Relaxed structures: KSO4

In KSO4, a fraction x of the S atoms was replaced by Se. Every composition used one cell of 12 atoms with 2 of these sites, and the atoms and the lattice relaxed.

K2SeSO8 (P1), relaxed in PBEsol (our DFT code) (doubtful: two programs disagree under PBEsol):
12
Lattice="5.2074 -0.0478 0.0401 -0.2428 5.9716 -0.0168 -1.6742 -1.9014 6.4455" pbc="T T T"
O 1.391 3.712 0.799
O 3.455 5.052 0.91
K -0.074 1.456 1.436
S 2.523 4.169 1.594
O 3.122 3.121 2.411
O 2.161 -0.671 2.678
O 1.015 4.591 3.583
O 0.135 1.1 4.07
Se 0.784 -0.15 4.889
K 3.312 2.628 5.086
O -0.241 -1.115 5.696
O 2.16 0.24 5.662

K2SeSO8 (P1), relaxed in BEEF-vdW (VASP):
12
Lattice="5.2694 0.0116 -0.0343 -0.1766 5.9124 -0.0136 -1.8096 -1.8969 6.7412" pbc="T T T"
O 1.408 3.806 0.833
O 3.534 5.03 1.011
K 0.06 1.402 1.537
S 2.559 4.162 1.644
O 3.102 3.049 2.41
O 2.174 -0.629 2.795
O 1.004 4.562 3.669
O 0.139 1.19 4.295
Se 0.742 -0.143 5.058
K 3.149 2.691 5.214
O -0.322 -1.113 5.841
O 2.15 0.157 5.852

K2SeSO8 (P1), relaxed in HSE06 (our DFT code) (doubtful: it relaxed to a cell whose proportions differ from the given one's by over 8%):
12
Lattice="5.284 -0.1196 0.0918 -0.3269 6.1411 -0.0088 -1.6087 -1.9224 6.4115" pbc="T T T"
O 1.393 3.796 0.892
O 3.441 5.115 0.953
K -0.19 1.537 1.388
S 2.521 4.263 1.66
O 3.124 3.242 2.483
O 2.252 -0.744 2.71
O 1.013 4.743 3.603
O 0.176 1.039 4.009
Se 0.843 -0.168 4.84
K 3.496 2.618 5.153
O 2.19 0.256 5.606
O -0.169 -1.101 5.669

K2SeSO8 (P1), relaxed in PBE0 (our DFT code) (doubtful: it relaxed to a cell whose proportions differ from the given one's by over 8%):
12
Lattice="5.2843 -0.119 0.0888 -0.3263 6.1352 -0.0143 -1.6128 -1.927 6.4107" pbc="T T T"
O 1.395 3.792 0.884
O 3.443 5.11 0.949
K -0.186 1.535 1.387
S 2.522 4.257 1.653
O 3.123 3.236 2.475
O 2.251 -0.745 2.709
O 1.011 4.734 3.593
O 0.173 1.035 4.007
Se 0.839 -0.173 4.838
K 3.489 2.611 5.145
O 2.186 0.249 5.606
O -0.173 -1.106 5.664

KSeO4 (P-1), relaxed in r2SCAN (our DFT code):
{"group": "P-1", "cell": {"a": 5.254, "b": 5.983, "c": 7.103, "alpha": 106.48, "beta": 105.02, "gamma": 91.98}, "sites": [["K", "2i", 0.0948, 0.309, 0.2231], ["O", "2i", 0.2356, 0.3781, 0.6302], ["O", "2i", 0.2358, 0.0893, 0.8713], ["O", "2i", 0.3051, 0.6596, 0.1073], ["O", "2i", 0.44, 0.9569, 0.5676], ["Se", "2i", 0.3975, 0.2204, 0.7609]]}

KSeO4 (P-1), relaxed in PBE0 (our DFT code):
{"group": "P-1", "cell": {"a": 5.408, "b": 6.276, "c": 6.94, "alpha": 105.76, "beta": 102.2, "gamma": 94.94}, "sites": [["K", "2i", 0.0455, 0.3135, 0.2118], ["O", "2i", 0.2368, 0.3564, 0.618], ["O", "2i", 0.2402, 0.1017, 0.8803], ["O", "2i", 0.3198, 0.6536, 0.1233], ["O", "2i", 0.4378, 0.9663, 0.5711], ["Se", "2i", 0.3959, 0.2197, 0.7541]]}
